Relaxed structures: ScMnFe2C

In ScMnFe2C, every Mn atom was replaced by Ti, V or Cr. Each began in the structure of ScMnFe2C, and the atoms and the lattice relaxed within its symmetry.

ScMnFe2C (P4/mmm), spin-polarized, relaxed in LDA (our DFT code) (doubtful):
{"group": "P4/mmm", "cell": {"a": 3.754, "c": 3.769}, "sites": [["C", "1d", 0.5, 0.5, 0.5], ["Fe", "2e", 0, 0.5, 0.5], ["Mn", "1c", 0.5, 0.5, 0], ["Sc", "1a", 0, 0, 0]]}

ScMnFe2C (P4/mmm), spin-polarized, relaxed in r2SCAN (GPAW) (doubtful):
{"group": "P4/mmm", "cell": {"a": 4.001, "c": 4.016}, "sites": [["C", "1d", 0.5, 0.5, 0.5], ["Fe", "2e", 0, 0.5, 0.5], ["Mn", "1c", 0.5, 0.5, 0], ["Sc", "1a", 0, 0, 0]]}

ScMnFe2C (P4/mmm), spin-polarized, relaxed in OFR2 (VASP):
{"group": "P4/mmm", "cell": {"a": 3.859, "c": 3.824}, "sites": [["C", "1d", 0.5, 0.5, 0.5], ["Fe", "2e", 0, 0.5, 0.5], ["Mn", "1c", 0.5, 0.5, 0], ["Sc", "1a", 0, 0, 0]]}

ScTiFe2C (P4/mmm), unstable to distortion according to a learned potential, relaxed in LDA (our DFT code):
{"group": "P4/mmm", "cell": {"a": 3.79, "c": 4.061}, "sites": [["C", "1d", 0.5, 0.5, 0.5], ["Fe", "2e", 0, 0.5, 0.5], ["Sc", "1a", 0, 0, 0], ["Ti", "1c", 0.5, 0.5, 0]]}

ScTiFe2C (P4/mmm), unstable to distortion according to a learned potential, relaxed in r2SCAN (GPAW) (doubtful: a missing or small moment may come from starting with too little spin, or none):
{"group": "P4/mmm", "cell": {"a": 3.892, "c": 4.084}, "sites": [["C", "1d", 0.5, 0.5, 0.5], ["Fe", "2e", 0, 0.5, 0.5], ["Sc", "1a", 0, 0, 0], ["Ti", "1c", 0.5, 0.5, 0]]}

ScTiFe2C (P4/mmm), unstable to distortion according to a learned potential, relaxed in OFR2 (VASP):
{"group": "P4/mmm", "cell": {"a": 3.875, "c": 4.071}, "sites": [["C", "1d", 0.5, 0.5, 0.5], ["Fe", "2e", 0, 0.5, 0.5], ["Sc", "1a", 0, 0, 0], ["Ti", "1c", 0.5, 0.5, 0]]}

ScVFe2C (P4/mmm), relaxed in LDA (our DFT code):
{"group": "P4/mmm", "cell": {"a": 3.775, "c": 3.916}, "sites": [["C", "1d", 0.5, 0.5, 0.5], ["Fe", "2e", 0, 0.5, 0.5], ["Sc", "1a", 0, 0, 0], ["V", "1c", 0.5, 0.5, 0]]}

ScVFe2C (P4/mmm), relaxed in r2SCAN (GPAW) (doubtful: a missing or small moment may come from starting with too little spin, or none):
{"group": "P4/mmm", "cell": {"a": 3.87, "c": 3.949}, "sites": [["C", "1d", 0.5, 0.5, 0.5], ["Fe", "2e", 0, 0.5, 0.5], ["Sc", "1a", 0, 0, 0], ["V", "1c", 0.5, 0.5, 0]]}

ScVFe2C (P4/mmm), relaxed in OFR2 (VASP):
{"group": "P4/mmm", "cell": {"a": 3.847, "c": 3.941}, "sites": [["C", "1d", 0.5, 0.5, 0.5], ["Fe", "2e", 0, 0.5, 0.5], ["Sc", "1a", 0, 0, 0], ["V", "1c", 0.5, 0.5, 0]]}

ScCrFe2C (P4/mmm), spin-polarized, relaxed in LDA (our DFT code):
{"group": "P4/mmm", "cell": {"a": 3.76, "c": 3.849}, "sites": [["C", "1d", 0.5, 0.5, 0.5], ["Cr", "1c", 0.5, 0.5, 0], ["Fe", "2e", 0, 0.5, 0.5], ["Sc", "1a", 0, 0, 0]]}

ScCrFe2C (P4/mmm), spin-polarized, relaxed in r2SCAN (GPAW) (doubtful):
{"group": "P4/mmm", "cell": {"a": 3.979, "c": 3.929}, "sites": [["C", "1d", 0.5, 0.5, 0.5], ["Cr", "1c", 0.5, 0.5, 0], ["Fe", "2e", 0, 0.5, 0.5], ["Sc", "1a", 0, 0, 0]]}

ScTiFe2C (P4/mmm), held on the lattice of ScMnFe2C, spin-polarized, relaxed in PBEsol (VASP) (doubtful):
{"group": "P4/mmm", "cell": {"a": 3.825, "c": 3.818}, "sites": [["C", "1d", 0.5, 0.5, 0.5], ["Fe", "2e", 0, 0.5, 0.5], ["Sc", "1a", 0, 0, 0], ["Ti", "1c", 0.5, 0.5, 0]]}

ScTiFe2C (P4/mmm), held on the lattice of ScMnFe2C, spin-polarized, relaxed in LDA (our DFT code):
{"group": "P4/mmm", "cell": {"a": 3.754, "c": 3.769}, "sites": [["C", "1d", 0.5, 0.5, 0.5], ["Fe", "2e", 0, 0.5, 0.5], ["Sc", "1a", 0, 0, 0], ["Ti", "1c", 0.5, 0.5, 0]]}

ScTiFe2C (P4/mmm), held on the lattice of ScMnFe2C, spin-polarized, relaxed in r2SCAN (GPAW) (doubtful):
{"group": "P4/mmm", "cell": {"a": 4.0, "c": 4.015}, "sites": [["C", "1d", 0.5, 0.5, 0.5], ["Fe", "2e", 0, 0.5, 0.5], ["Sc", "1a", 0, 0, 0], ["Ti", "1c", 0.5, 0.5, 0]]}

ScTiFe2C (P4/mmm), held on the lattice of ScMnFe2C, spin-polarized, relaxed in OFR2 (VASP):
{"group": "P4/mmm", "cell": {"a": 3.859, "c": 3.824}, "sites": [["C", "1d", 0.5, 0.5, 0.5], ["Fe", "2e", 0, 0.5, 0.5], ["Sc", "1a", 0, 0, 0], ["Ti", "1c", 0.5, 0.5, 0]]}
